Relaxed structures: RuNbO4

In RuNbO4, every Nb atom was replaced by V or Ta. Each began in the structure of RuNbO4, and the atoms and the lattice relaxed within its symmetry.

RuVO4 (Cmmm), relaxed in PBEsol (VASP):
{"group": "Cmmm", "cell": {"a": 6.514, "b": 6.611, "c": 2.758}, "sites": [["O", "4h", 0.1993, 0, 0.5], ["O", "4i", 0, 0.2856, 0], ["Ru", "2c", 0, 0.5, 0.5], ["V", "2a", 0, 0, 0]]}

RuVO4 (Cmmm), held on the lattice of RuNbO4, spin-polarized, relaxed in PBEsol (VASP):
{"group": "Cmmm", "cell": {"a": 6.491, "b": 6.592, "c": 3.093}, "sites": [["O", "4g", 0.1974, 0.5, 0], ["O", "4j", 0, 0.1904, 0.5], ["Ru", "2c", 0, 0.5, 0.5], ["V", "2a", 0, 0, 0]]}
